Relaxed structures: Zn2SSe

Films of Zn2SSe with (010) faces were cut to different thicknesses. Each has the bulk's composition, and bare surfaces. Indices refer to the conventional cell of the ordered crystal (Cm). On the hexagonal axes of the simpler crystal in which S and Se aren't told apart, (010) is of the type {11-20}. The in-plane lattice was held at the bulk's, and all atoms relaxed.

The (010) surface of Zn2SSe (Cm), 3.9 Å film, relaxed in PBEsol (GPAW):
16
Lattice="12.7336 0.0018 0 -0.0069 6.7145 0 0 0 14.9413" pbc="T T F"
Se 7.331 1.104 6.14
Se 4.034 5.616 6.183
S 0.875 1.079 6.547
S 10.508 5.636 6.503
Zn 6.254 5.878 6.991
Zn 3.039 0.835 7.132
Zn 9.453 0.801 7.161
Zn 12.596 5.918 7.3
Zn 6.233 2.56 7.641
Zn 3.083 4.157 7.78
Zn 9.402 4.193 7.809
Zn 12.625 2.521 7.95
S 4.145 2.278 8.438
S 7.239 4.437 8.394
Se 10.404 2.26 8.758
Se 0.96 4.46 8.801

The (010) surface of Zn2SSe (Cm), 5.8 Å film, relaxed in PBEsol (GPAW):
24
Lattice="12.7336 0.0018 0 -0.0069 6.7145 0 0 0 16.8826" pbc="T T F"
Se 7.161 1.294 6.3
Se 4.025 5.401 6.304
S 0.879 1.187 6.435
S 10.376 5.55 6.432
Zn 3.027 0.736 6.927
Zn 9.389 0.795 6.873
Zn 6.246 5.915 6.912
Zn 12.528 5.989 6.89
Zn 0.184 2.116 8.441
S 4.054 2.171 8.441
Zn 6.456 2.246 8.441
Se 10.451 2.287 8.441
Zn 3.351 4.437 8.441
Se 0.874 4.468 8.441
S 7.259 4.509 8.441
Zn 9.649 4.627 8.441
Zn 3.027 0.736 9.956
Zn 9.389 0.795 10.01
Zn 6.246 5.915 9.97
Zn 12.528 5.989 9.993
S 0.879 1.187 10.448
S 10.376 5.55 10.451
Se 7.161 1.294 10.583
Se 4.025 5.401 10.579

The (010) surface of Zn2SSe (Cm), 7.8 Å film, relaxed in PBEsol (GPAW):
32
Lattice="12.7336 0.0018 0 -0.0069 6.7145 0 0 0 18.8239" pbc="T T F"
Se 7.158 1.244 6.226
Se 4.014 5.474 6.245
S 10.364 5.552 6.446
S 0.864 1.164 6.469
Zn 9.346 0.769 6.947
Zn 3.004 0.747 7.027
Zn 6.217 5.919 6.981
Zn 12.489 5.999 6.993
Zn 6.413 2.274 8.281
Zn 3.288 4.434 8.289
Zn 0.128 2.153 8.393
S 7.243 4.484 8.44
Zn 9.613 4.566 8.378
S 4.042 2.222 8.452
Se 10.418 2.244 8.497
Se 0.846 4.482 8.503
Se 7.216 1.126 10.321
Se 4.047 5.6 10.327
S 0.88 1.126 10.384
Zn 3.25 1.208 10.446
Zn 6.491 5.511 10.431
S 10.405 5.581 10.372
Zn 9.658 1.078 10.535
Zn 0.043 5.631 10.543
Zn 6.126 2.641 11.831
Zn 12.587 2.563 11.843
Zn 9.367 4.105 11.797
Zn 2.976 4.126 11.877
S 4.001 2.194 12.378
S 7.227 4.522 12.355
Se 10.385 2.118 12.579
Se 0.788 4.601 12.598

The (010) surface of Zn2SSe (Cm), 9.7 Å film, relaxed in PBEsol (GPAW):
40
Lattice="12.7336 0.0018 0 -0.0069 6.7145 0 0 0 20.7653" pbc="T T F"
Se 7.118 1.262 6.264
Se 4.007 5.447 6.277
S 0.856 1.169 6.467
S 10.329 5.555 6.451
Zn 9.323 0.781 6.914
Zn 12.465 6.006 6.94
Zn 2.988 0.727 7.02
Zn 6.203 5.922 6.999
Zn 6.392 2.278 8.34
Zn 3.278 4.423 8.335
Zn 0.125 2.139 8.416
S 4.025 2.208 8.45
Se 10.419 2.277 8.419
Se 0.835 4.465 8.415
Zn 9.6 4.588 8.415
S 7.237 4.483 8.454
S 0.881 1.111 10.383
Zn 9.627 1.097 10.383
Zn 3.239 1.155 10.383
Se 7.19 1.16 10.383
Se 4.035 5.545 10.383
Zn 6.47 5.539 10.383
Zn 0.018 5.639 10.383
S 10.39 5.613 10.383
Zn 0.125 2.139 12.35
S 4.025 2.208 12.315
Se 10.419 2.277 12.347
S 7.237 4.483 12.312
Zn 6.392 2.278 12.425
Zn 3.278 4.423 12.431
Se 0.835 4.465 12.35
Zn 9.6 4.588 12.35
Zn 2.988 0.727 13.745
Zn 6.203 5.922 13.766
Zn 12.465 6.006 13.825
Zn 9.323 0.781 13.851
S 0.856 1.169 14.299
S 10.329 5.555 14.314
Se 7.118 1.262 14.501
Se 4.007 5.447 14.488
